Relaxed structures: Ru2CoNi2Si10

In Ru2CoNi2Si10, every Co atom was replaced by Pd or Pt. Each began in the structure of Ru2CoNi2Si10, and the atoms and the lattice relaxed within its symmetry.

Ru2CoNi2Si10 (R3m), unstable to distortion according to a learned potential, relaxed in vdW-DF-C09 (SIESTA):
{"group": "R3m", "cell": {"a": 3.84, "c": 49.023}, "sites": [["Co", "3a", 0, 0, 0.4023], ["Ni", "3a", 0, 0, 0.5999], ["Ni", "3a", 0, 0, 0.798], ["Ru", "3a", 0, 0, 0.001], ["Ru", "3a", 0, 0, 0.1985], ["Si", "3a", 0, 0, 0.0525], ["Si", "3a", 0, 0, 0.148], ["Si", "3a", 0, 0, 0.2495], ["Si", "3a", 0, 0, 0.3557], ["Si", "3a", 0, 0, 0.4487], ["Si", "3a", 0, 0, 0.5523], ["Si", "3a", 0, 0, 0.6477], ["Si", "3a", 0, 0, 0.7497], ["Si", "3a", 0, 0, 0.8458], ["Si", "3a", 0, 0, 0.9504]]}

Ru2PdNi2Si10 (R3m), unstable to distortion according to a learned potential, relaxed in PBEsol (VASP):
{"group": "R3m", "cell": {"a": 3.89, "c": 49.013}, "sites": [["Ni", "3a", 0, 0, 0.5991], ["Ni", "3a", 0, 0, 0.8008], ["Pd", "3a", 0, 0, 0.4018], ["Ru", "3a", 0, 0, 0.2004], ["Ru", "3a", 0, 0, 0.9981], ["Si", "3a", 0, 0, 0.0473], ["Si", "3a", 0, 0, 0.1511], ["Si", "3a", 0, 0, 0.2502], ["Si", "3a", 0, 0, 0.3494], ["Si", "3a", 0, 0, 0.4527], ["Si", "3a", 0, 0, 0.5515], ["Si", "3a", 0, 0, 0.6465], ["Si", "3a", 0, 0, 0.7539], ["Si", "3a", 0, 0, 0.8491], ["Si", "3a", 0, 0, 0.9483]]}

Ru2PdNi2Si10 (R3m), unstable to distortion according to a learned potential, relaxed in vdW-DF-C09 (SIESTA):
{"group": "R3m", "cell": {"a": 3.92, "c": 49.555}, "sites": [["Ni", "3a", 0, 0, 0.599], ["Ni", "3a", 0, 0, 0.8009], ["Pd", "3a", 0, 0, 0.4018], ["Ru", "3a", 0, 0, 0.2004], ["Ru", "3a", 0, 0, 0.9979], ["Si", "3a", 0, 0, 0.0471], ["Si", "3a", 0, 0, 0.1511], ["Si", "3a", 0, 0, 0.2502], ["Si", "3a", 0, 0, 0.3495], ["Si", "3a", 0, 0, 0.453], ["Si", "3a", 0, 0, 0.5517], ["Si", "3a", 0, 0, 0.6463], ["Si", "3a", 0, 0, 0.7541], ["Si", "3a", 0, 0, 0.849], ["Si", "3a", 0, 0, 0.9482]]}

Ru2PtNi2Si10 (R3m), relaxed in PBEsol (VASP):
{"group": "R3m", "cell": {"a": 3.895, "c": 49.045}, "sites": [["Ni", "3a", 0, 0, 0.599], ["Ni", "3a", 0, 0, 0.8009], ["Pt", "3a", 0, 0, 0.4018], ["Ru", "3a", 0, 0, 0.2005], ["Ru", "3a", 0, 0, 0.9979], ["Si", "3a", 0, 0, 0.047], ["Si", "3a", 0, 0, 0.1512], ["Si", "3a", 0, 0, 0.2502], ["Si", "3a", 0, 0, 0.3491], ["Si", "3a", 0, 0, 0.453], ["Si", "3a", 0, 0, 0.5514], ["Si", "3a", 0, 0, 0.6465], ["Si", "3a", 0, 0, 0.7541], ["Si", "3a", 0, 0, 0.8492], ["Si", "3a", 0, 0, 0.9481]]}

Ru2PtNi2Si10 (R3m), relaxed in vdW-DF-C09 (SIESTA):
{"group": "R3m", "cell": {"a": 3.929, "c": 49.47}, "sites": [["Ni", "3a", 0, 0, 0.599], ["Ni", "3a", 0, 0, 0.8009], ["Pt", "3a", 0, 0, 0.4019], ["Ru", "3a", 0, 0, 0.2005], ["Ru", "3a", 0, 0, 0.9979], ["Si", "3a", 0, 0, 0.0471], ["Si", "3a", 0, 0, 0.1511], ["Si", "3a", 0, 0, 0.2503], ["Si", "3a", 0, 0, 0.3492], ["Si", "3a", 0, 0, 0.4532], ["Si", "3a", 0, 0, 0.5515], ["Si", "3a", 0, 0, 0.6464], ["Si", "3a", 0, 0, 0.7541], ["Si", "3a", 0, 0, 0.8491], ["Si", "3a", 0, 0, 0.948]]}
